Relaxed structures: WMo2VS8

A uniaxial stress strained WMo2VS8 along [11-20]. Positive strain is tensile. The atoms and the rest of the lattice relaxed, so that the only stress is the imposed one.

WMo2VS8 (P3m1), +1% uniaxial strain along [11-20], spin-polarized, relaxed in PBE+D3(BJ) (GPAW):
{"group": "Cm", "cell": {"a": 5.441, "b": 3.18, "c": 23.863, "beta": 90.0}, "sites": [["Mo", "2a", 0.1669, 0.5, 0.1226], ["Mo", "2a", 0.4997, 0.5, 0.3747], ["S", "2a", 0.001, 0, 0.0572], ["S", "2a", 0.001, 0, 0.188], ["S", "2a", 0.001, 0, 0.6931], ["S", "2a", 0.001, 0, 0.5614], ["S", "2a", 0.1656, 0.5, 0.3092], ["S", "2a", 0.1656, 0.5, 0.4401], ["S", "2a", 0.1656, 0.5, 0.8133], ["S", "2a", 0.1656, 0.5, 0.9375], ["V", "2a", 0.4999, 0.5, 0.8755], ["W", "2a", 0.1669, 0.5, 0.6273]]}

WMo2VS8 (P3m1), +2% uniaxial strain along [11-20], spin-polarized, relaxed in PBE+D3(BJ) (GPAW):
{"group": "Cm", "cell": {"a": 5.428, "b": 3.212, "c": 23.832, "beta": 90.0}, "sites": [["Mo", "2a", 0.1671, 0.5, 0.1227], ["Mo", "2a", 0.4994, 0.5, 0.3747], ["S", "2a", 0.002, 0, 0.0573], ["S", "2a", 0.002, 0, 0.188], ["S", "2a", 0.0021, 0, 0.693], ["S", "2a", 0.0021, 0, 0.5615], ["S", "2a", 0.1646, 0.5, 0.3093], ["S", "2a", 0.1646, 0.5, 0.44], ["S", "2a", 0.1646, 0.5, 0.8134], ["S", "2a", 0.1646, 0.5, 0.9375], ["V", "2a", 0.4998, 0.5, 0.8754], ["W", "2a", 0.1671, 0.5, 0.6273]]}

WMo2VS8 (P3m1), +3% uniaxial strain along [11-20], spin-polarized, relaxed in PBE+D3(BJ) (GPAW):
{"group": "Cm", "cell": {"a": 5.414, "b": 3.243, "c": 23.802, "beta": 90.0}, "sites": [["Mo", "2a", 0.1684, 0.5, 0.1226], ["Mo", "2a", 0.4983, 0.5, 0.3747], ["S", "2a", 0.004, 0, 0.5616], ["S", "2a", 0.004, 0, 0.6929], ["S", "2a", 0.0041, 0, 0.0574], ["S", "2a", 0.0041, 0, 0.1879], ["S", "2a", 0.1625, 0.5, 0.8135], ["S", "2a", 0.1625, 0.5, 0.9375], ["S", "2a", 0.1626, 0.5, 0.3094], ["S", "2a", 0.1626, 0.5, 0.4399], ["V", "2a", 0.4986, 0.5, 0.8755], ["W", "2a", 0.1682, 0.5, 0.6273]]}

WMo2VS8 (P3m1), +3% uniaxial strain along [11-20], other dimensions held, spin-polarized, relaxed in PBE+D3(BJ) (GPAW):
{"group": "Cm", "cell": {"a": 5.454, "b": 3.243, "c": 23.895, "beta": 90.0}, "sites": [["Mo", "2a", 0.168, 0.5, 0.8774], ["Mo", "2a", 0.4987, 0.5, 0.6253], ["S", "2a", 0.0031, 0, 0.3075], ["S", "2a", 0.0032, 0, 0.438], ["S", "2a", 0.0032, 0, 0.9422], ["S", "2a", 0.0032, 0, 0.8125], ["S", "2a", 0.1634, 0.5, 0.1862], ["S", "2a", 0.1634, 0.5, 0.0629], ["S", "2a", 0.1635, 0.5, 0.5605], ["S", "2a", 0.1635, 0.5, 0.6902], ["V", "2a", 0.4989, 0.5, 0.1245], ["W", "2a", 0.1679, 0.5, 0.3727]]}
